Relaxed structures: BaSrS2O8

Hydrostatic pressure was applied to BaSrS2O8. The atoms and the lattice relaxed at each pressure.

BaSrS2O8 (R-3), relaxed in HSE06 (our DFT code):
{"group": "R-3", "cell": {"a": 5.163, "c": 23.192}, "sites": [["Ba", "3a", 0, 0, 0], ["O", "6c", 0, 0, 0.3177], ["O", "18f", 0.0322, 0.7473, 0.7666], ["S", "6c", 0, 0, 0.2541], ["Sr", "3b", 0, 0, 0.5]]}

BaSrS2O8 (R-3), relaxed in r2SCAN+D3(BJ)+SOC (our DFT code):
{"group": "R-3", "cell": {"a": 5.124, "c": 22.718}, "sites": [["Ba", "3a", 0, 0, 0], ["O", "6c", 0, 0, 0.3197], ["O", "18f", 0.0416, 0.4168, 0.4335], ["S", "6c", 0, 0, 0.2545], ["Sr", "3b", 0, 0, 0.5]]}

BaSrS2O8 (R-3), relaxed in PBEsol0+SOC (our DFT code):
{"group": "R-3", "cell": {"a": 5.098, "c": 22.756}, "sites": [["Ba", "3a", 0, 0, 0], ["O", "6c", 0, 0, 0.3192], ["O", "18f", 0.0371, 0.2893, 0.7665], ["S", "6c", 0, 0, 0.2546], ["Sr", "3b", 0, 0, 0.5]]}

BaSrS2O8 (R-3), relaxed in vdW-DF-cx (SIESTA):
{"group": "R-3", "cell": {"a": 5.121, "c": 22.54}, "sites": [["Ba", "3a", 0, 0, 0], ["O", "6c", 0, 0, 0.3218], ["O", "18f", 0.0301, 0.4201, 0.4344], ["S", "6c", 0, 0, 0.2545], ["Sr", "3b", 0, 0, 0.5]]}

BaSrS2O8 (R-3), at 5 GPa, relaxed in HSE06 (our DFT code):
{"group": "R-3", "cell": {"a": 5.061, "c": 22.045}, "sites": [["Ba", "3a", 0, 0, 0], ["O", "6c", 0, 0, 0.3214], ["O", "18f", 0.0379, 0.4195, 0.434], ["S", "6c", 0, 0, 0.2546], ["Sr", "3b", 0, 0, 0.5]]}

BaSrS2O8 (R-3), at 5 GPa, relaxed in PBEsol (our DFT code):
{"group": "R-3", "cell": {"a": 5.026, "c": 21.743}, "sites": [["Ba", "3a", 0, 0, 0], ["O", "6c", 0, 0, 0.3233], ["O", "18f", 0.0313, 0.4189, 0.4343], ["S", "6c", 0, 0, 0.255], ["Sr", "3b", 0, 0, 0.5]]}

BaSrS2O8 (R-3), at 5 GPa, relaxed in r2SCAN (our DFT code):
{"group": "R-3", "cell": {"a": 5.053, "c": 21.861}, "sites": [["Ba", "3a", 0, 0, 0], ["O", "6c", 0, 0, 0.3223], ["O", "18f", 0.0344, 0.4217, 0.4344], ["S", "6c", 0, 0, 0.2547], ["Sr", "3b", 0, 0, 0.5]]}

BaSrS2O8 (R-3), at 5 GPa, relaxed in r2SCAN+D3(BJ)+SOC (our DFT code):
{"group": "R-3", "cell": {"a": 5.04, "c": 21.676}, "sites": [["Ba", "3a", 0, 0, 0], ["O", "6c", 0, 0, 0.3228], ["O", "18f", 0.033, 0.4229, 0.4346], ["S", "6c", 0, 0, 0.2546], ["Sr", "3b", 0, 0, 0.5]]}

BaSrS2O8 (R-3), at 5 GPa, relaxed in PBEsol0+SOC (our DFT code):
{"group": "R-3", "cell": {"a": 5.01, "c": 21.696}, "sites": [["Ba", "3a", 0, 0, 0], ["O", "6c", 0, 0, 0.3225], ["O", "18f", 0.0346, 0.4204, 0.4341], ["S", "6c", 0, 0, 0.2548], ["Sr", "3b", 0, 0, 0.5]]}

BaSrS2O8 (R-3), at 10 GPa, relaxed in HSE06 (our DFT code):
{"group": "R-3", "cell": {"a": 4.995, "c": 21.233}, "sites": [["Ba", "3a", 0, 0, 0], ["O", "6c", 0, 0, 0.324], ["O", "18f", 0.0316, 0.4241, 0.4348], ["S", "6c", 0, 0, 0.2548], ["Sr", "3b", 0, 0, 0.5]]}

BaSrS2O8 (R-3), at 10 GPa, relaxed in PBEsol (our DFT code):
{"group": "R-3", "cell": {"a": 4.963, "c": 20.974}, "sites": [["Ba", "3a", 0, 0, 0], ["O", "6c", 0, 0, 0.3258], ["O", "18f", 0.0255, 0.6018, 0.4353], ["S", "6c", 0, 0, 0.255], ["Sr", "3b", 0, 0, 0.5]]}

BaSrS2O8 (R-3), at 10 GPa, relaxed in r2SCAN (our DFT code):
{"group": "R-3", "cell": {"a": 4.992, "c": 21.088}, "sites": [["Ba", "3a", 0, 0, 0], ["O", "6c", 0, 0, 0.3248], ["O", "18f", 0.0288, 0.4265, 0.4353], ["S", "6c", 0, 0, 0.2547], ["Sr", "3b", 0, 0, 0.5]]}

BaSrS2O8 (R-3), at 10 GPa, relaxed in r2SCAN+D3(BJ)+SOC (our DFT code):
{"group": "R-3", "cell": {"a": 4.98, "c": 20.937}, "sites": [["Ba", "3a", 0, 0, 0], ["O", "6c", 0, 0, 0.3253], ["O", "18f", 0.0277, 0.4274, 0.4355], ["S", "6c", 0, 0, 0.2547], ["Sr", "3b", 0, 0, 0.5]]}

BaSrS2O8 (R-3), at 10 GPa, relaxed in PBEsol0+SOC (our DFT code):
{"group": "R-3", "cell": {"a": 4.949, "c": 20.937}, "sites": [["Ba", "3a", 0, 0, 0], ["O", "6c", 0, 0, 0.3249], ["O", "18f", 0.0287, 0.6035, 0.4351], ["S", "6c", 0, 0, 0.2549], ["Sr", "3b", 0, 0, 0.5]]}

BaSrS2O8 (R-3), at 15 GPa, relaxed in HSE06 (our DFT code):
{"group": "R-3", "cell": {"a": 4.943, "c": 20.63}, "sites": [["Ba", "3a", 0, 0, 0], ["O", "6c", 0, 0, 0.326], ["O", "18f", 0.0272, 0.4277, 0.4355], ["S", "6c", 0, 0, 0.2549], ["Sr", "3b", 0, 0, 0.5]]}

BaSrS2O8 (R-3), at 15 GPa, relaxed in PBEsol (our DFT code):
{"group": "R-3", "cell": {"a": 4.913, "c": 20.408}, "sites": [["Ba", "3a", 0, 0, 0], ["O", "6c", 0, 0, 0.3278], ["O", "18f", 0.0215, 0.5942, 0.436], ["S", "6c", 0, 0, 0.2551], ["Sr", "3b", 0, 0, 0.5]]}

BaSrS2O8 (R-3), at 15 GPa, relaxed in r2SCAN (our DFT code):
{"group": "R-3", "cell": {"a": 4.943, "c": 20.517}, "sites": [["Ba", "3a", 0, 0, 0], ["O", "6c", 0, 0, 0.3267], ["O", "18f", 0.0248, 0.5948, 0.436], ["S", "6c", 0, 0, 0.2548], ["Sr", "3b", 0, 0, 0.5]]}

BaSrS2O8 (R-3), at 15 GPa, relaxed in r2SCAN+D3(BJ)+SOC (our DFT code):
{"group": "R-3", "cell": {"a": 4.931, "c": 20.395}, "sites": [["Ba", "3a", 0, 0, 0], ["O", "6c", 0, 0, 0.3272], ["O", "18f", 0.0239, 0.5932, 0.4362], ["S", "6c", 0, 0, 0.2548], ["Sr", "3b", 0, 0, 0.5]]}

BaSrS2O8 (R-3), at 15 GPa, relaxed in PBEsol0+SOC (our DFT code):
{"group": "R-3", "cell": {"a": 4.9, "c": 20.378}, "sites": [["Ba", "3a", 0, 0, 0], ["O", "6c", 0, 0, 0.3268], ["O", "18f", 0.0246, 0.5958, 0.4358], ["S", "6c", 0, 0, 0.2549], ["Sr", "3b", 0, 0, 0.5]]}

BaSrS2O8 (R-3), at 15 GPa, relaxed in vdW-DF-cx (SIESTA):
{"group": "R-3", "cell": {"a": 4.94, "c": 20.292}, "sites": [["Ba", "3a", 0, 0, 0], ["O", "6c", 0, 0, 0.3294], ["O", "18f", 0.0163, 0.4328, 0.437], ["S", "6c", 0, 0, 0.255], ["Sr", "3b", 0, 0, 0.5]]}
